Relaxed structures: Rh2Al5

In Rh2Al5, one Al atom in 20 (next to 8 Al and 4 Rh) was replaced by Mg or Pd. All runs used one cell of 28 atoms, in which the atoms and the lattice relaxed.

Rh2Al5 (P63/mmc), relaxed in HSEsol:
{"group": "P6_3/mmc", "cell": {"a": 7.836, "c": 7.789}, "sites": [["Al", "2a", 0, 0, 0], ["Al", "6h", 0.0604, 0.5302, 0.25], ["Al", "12k", 0.1925, 0.3851, 0.5595], ["Rh", "2d", "1/3", "2/3", 0.75], ["Rh", "6h", 0.1294, 0.2589, 0.25]]}

Mg substituting for Al (next to 8 Al and 4 Rh) in Rh2Al5 (P63/mmc), 1 in 20, relaxed in r2SCAN:
28
Lattice="0 0.0329 7.8981 7.9173 0 0 -3.9587 6.8229 0.0287" pbc="T T T"
Al 0 0.018 0.007
Mg 0 2.748 0.403
Al -1.683 5.501 0.507
Al 1.683 5.501 0.507
Al 3.959 0.41 1.987
Rh 1.562 0.872 1.989
Rh 6.355 0.872 1.989
Al 2.321 3.224 2.014
Al 5.596 3.224 2.014
Rh 3.959 5.063 2.003
Rh 0 4.624 2.064
Al 0 2.626 3.453
Al -1.698 5.527 3.523
Al 1.698 5.527 3.523
Al 3.959 6.836 3.97
Al 2.274 1.322 4.432
Al 5.643 1.322 4.432
Al 3.959 4.215 4.438
Rh 0 1.759 5.857
Rh 3.959 2.287 5.93
Al -1.64 3.616 5.898
Al 1.64 3.616 5.898
Rh -2.42 5.957 5.954
Rh 2.42 5.957 5.954
Al 0 6.451 5.975
Al 2.279 1.331 7.431
Al 5.638 1.331 7.431
Al 3.959 4.229 7.443

Mg substituting for Al (next to 8 Al and 4 Rh) in Rh2Al5 (P63/mmc), 1 in 20, relaxed in PBEsol:
28
Lattice="0 0.0314 7.8831 7.8997 0 0 -3.9499 6.8088 0.0274" pbc="T T T"
Al 0 0.022 0.008
Mg 0 2.75 0.394
Al -1.672 5.487 0.498
Al 1.672 5.487 0.498
Al 3.95 0.426 1.987
Rh 1.548 0.861 1.987
Rh 6.352 0.861 1.987
Al 2.328 3.207 2.004
Al 5.572 3.207 2.004
Rh 3.95 5.061 1.997
Rh 0 4.617 2.059
Al 0 2.625 3.446
Al -1.686 5.512 3.524
Al 1.686 5.512 3.524
Al 3.95 6.819 3.962
Al 2.276 1.322 4.417
Al 5.623 1.322 4.417
Al 3.95 4.194 4.42
Rh 0 1.743 5.843
Rh 3.95 2.282 5.919
Al -1.621 3.615 5.886
Al 1.621 3.615 5.886
Rh -2.424 5.948 5.944
Rh 2.424 5.948 5.944
Al 0 6.419 5.962
Al 2.281 1.334 7.427
Al 5.619 1.334 7.427
Al 3.95 4.212 7.435

Mg substituting for Al (next to 8 Al and 4 Rh) in Rh2Al5 (P63/mmc), 1 in 20, relaxed in HSE06:
28
Lattice="0 0.0303 7.8928 7.8971 0 0 -3.9486 6.8033 0.0266" pbc="T T T"
Al 0 0.021 0.007
Mg 0 2.745 0.402
Al -1.673 5.485 0.505
Al 1.673 5.485 0.505
Al 3.949 0.432 1.991
Rh 1.561 0.867 1.989
Rh 6.337 0.867 1.989
Al 2.338 3.199 2.004
Al 5.56 3.199 2.004
Rh 3.949 5.045 2.001
Rh 0 4.614 2.06
Al 0 2.626 3.447
Al -1.687 5.506 3.521
Al 1.687 5.506 3.521
Al 3.949 6.815 3.965
Al 2.273 1.32 4.428
Al 5.624 1.32 4.428
Al 3.949 4.191 4.431
Rh 0 1.754 5.848
Rh 3.949 2.278 5.925
Al -1.612 3.617 5.894
Al 1.612 3.617 5.894
Rh -2.411 5.936 5.949
Rh 2.411 5.936 5.949
Al 0 6.404 5.968
Al 2.279 1.331 7.429
Al 5.618 1.331 7.429
Al 3.949 4.208 7.438

Mg substituting for Al (next to 8 Al and 4 Rh) in Rh2Al5 (P63/mmc), 1 in 20, relaxed in HSEsol:
28
Lattice="0 0.0295 7.8498 7.8545 0 0 -3.9273 6.7682 0.0258" pbc="T T T"
Al 0 0.022 0.008
Mg 0 2.729 0.401
Al -1.665 5.457 0.503
Al 1.665 5.457 0.503
Al 3.927 0.432 1.979
Rh 1.547 0.859 1.978
Rh 6.308 0.859 1.978
Al 2.327 3.181 1.992
Al 5.528 3.181 1.992
Rh 0 4.589 2.048
Rh 3.927 5.024 1.989
Al 0 2.61 3.427
Al -1.678 5.478 3.5
Al 1.678 5.478 3.5
Al 3.927 6.779 3.943
Al 2.261 1.313 4.405
Al 5.594 1.313 4.405
Al 3.927 4.17 4.408
Rh 0 1.739 5.818
Rh 3.927 2.267 5.893
Al -1.601 3.6 5.862
Al 1.601 3.6 5.862
Rh -2.404 5.908 5.916
Rh 2.404 5.908 5.916
Al 0 6.368 5.935
Al 2.266 1.324 7.388
Al 5.588 1.324 7.388
Al 3.927 4.187 7.396

Pd substituting for Al (next to 8 Al and 4 Rh) in Rh2Al5 (P63/mmc), 1 in 20, relaxed in r2SCAN:
28
Lattice="0 0.0214 7.9691 7.8093 0 0 -3.9047 6.7975 0.0187" pbc="T T T"
Al 0 0.07 0.016
Pd 0 2.698 0.291
Al -1.614 5.495 0.461
Al 1.614 5.495 0.461
Al 2.219 3.193 1.883
Al 5.59 3.193 1.883
Al 3.905 0.417 2.048
Rh 1.541 0.83 2.027
Rh 6.268 0.83 2.027
Rh 3.905 5.008 2.011
Rh 0 4.617 2.106
Al 0 2.565 3.404
Al -1.65 5.495 3.579
Al 1.65 5.495 3.579
Al 3.905 6.764 3.976
Al 2.244 1.341 4.471
Al 5.565 1.341 4.471
Al 3.905 4.166 4.485
Rh 0 1.674 5.75
Rh 3.905 2.289 6.011
Rh -2.394 5.908 6
Rh 2.394 5.908 6
Al 0 6.453 6.038
Al -1.502 3.61 6.144
Al 1.502 3.61 6.144
Al 2.206 1.381 7.531
Al 5.604 1.381 7.531
Al 3.905 4.229 7.515

Pd substituting for Al (next to 8 Al and 4 Rh) in Rh2Al5 (P63/mmc), 1 in 20, relaxed in PBEsol:
28
Lattice="0 0.0229 7.946 7.794 0 0 -3.897 6.782 0.02" pbc="T T T"
Al 0 0.073 0.016
Pd 0 2.693 0.292
Al -1.605 5.478 0.457
Al 1.605 5.478 0.457
Al 2.223 3.181 1.892
Al 5.57 3.181 1.892
Al 3.897 0.433 2.04
Rh 1.527 0.821 2.022
Rh 6.267 0.821 2.022
Rh 3.897 5.006 1.998
Rh 0 4.609 2.092
Al 0 2.573 3.405
Al -1.633 5.475 3.586
Al 1.633 5.475 3.586
Al 3.897 6.742 3.965
Al 2.247 1.349 4.448
Al 5.547 1.349 4.448
Al 3.897 4.133 4.446
Rh 0 1.661 5.738
Rh 3.897 2.282 5.999
Rh -2.399 5.899 5.99
Rh 2.399 5.899 5.99
Al 0 6.431 6.02
Al -1.486 3.609 6.11
Al 1.486 3.609 6.11
Al 2.205 1.39 7.521
Al 5.589 1.39 7.521
Al 3.897 4.218 7.493

Pd substituting for Al (next to 8 Al and 4 Rh) in Rh2Al5 (P63/mmc), 1 in 20, relaxed in HSE06:
28
Lattice="0 0.0224 7.972 7.7904 0 0 -3.8952 6.7662 0.0197" pbc="T T T"
Al 0 0.077 0.019
Pd 0 2.693 0.287
Al -1.608 5.462 0.461
Al 1.608 5.462 0.461
Al 2.229 3.167 1.902
Al 5.561 3.167 1.902
Al 3.895 0.442 2.048
Rh 1.541 0.82 2.031
Rh 6.25 0.82 2.031
Rh 3.895 4.981 2.008
Rh 0 4.608 2.106
Al 0 2.571 3.414
Al -1.636 5.463 3.593
Al 1.636 5.463 3.593
Al 3.895 6.731 3.979
Al 2.24 1.348 4.468
Al 5.55 1.348 4.468
Al 3.895 4.122 4.468
Rh 0 1.666 5.745
Rh 3.895 2.271 6.015
Rh -2.386 5.879 6.008
Rh 2.386 5.879 6.008
Al 0 6.406 6.037
Al -1.478 3.602 6.124
Al 1.478 3.602 6.124
Al 2.202 1.389 7.542
Al 5.589 1.389 7.542
Al 3.895 4.205 7.512

Pd substituting for Al (next to 8 Al and 4 Rh) in Rh2Al5 (P63/mmc), 1 in 20, relaxed in HSEsol:
28
Lattice="0 0.0216 7.9253 7.7476 0 0 -3.8738 6.7313 0.019" pbc="T T T"
Al 0 0.076 0.019
Pd 0 2.676 0.29
Al -1.6 5.434 0.459
Al 1.6 5.434 0.459
Al 2.218 3.149 1.887
Al 5.53 3.149 1.887
Al 3.874 0.441 2.035
Rh 1.526 0.814 2.018
Rh 6.222 0.814 2.018
Rh 3.874 4.96 1.995
Rh 0 4.581 2.091
Al 0 2.555 3.393
Al -1.628 5.435 3.569
Al 1.628 5.435 3.569
Al 3.874 6.696 3.956
Al 2.228 1.34 4.443
Al 5.52 1.34 4.443
Al 3.874 4.102 4.444
Rh 0 1.653 5.717
Rh 3.874 2.259 5.981
Rh -2.378 5.852 5.972
Rh 2.378 5.852 5.972
Al 0 6.371 6.001
Al -1.468 3.584 6.091
Al 1.468 3.584 6.091
Al 2.187 1.38 7.495
Al 5.56 1.38 7.495
Al 3.874 4.184 7.466
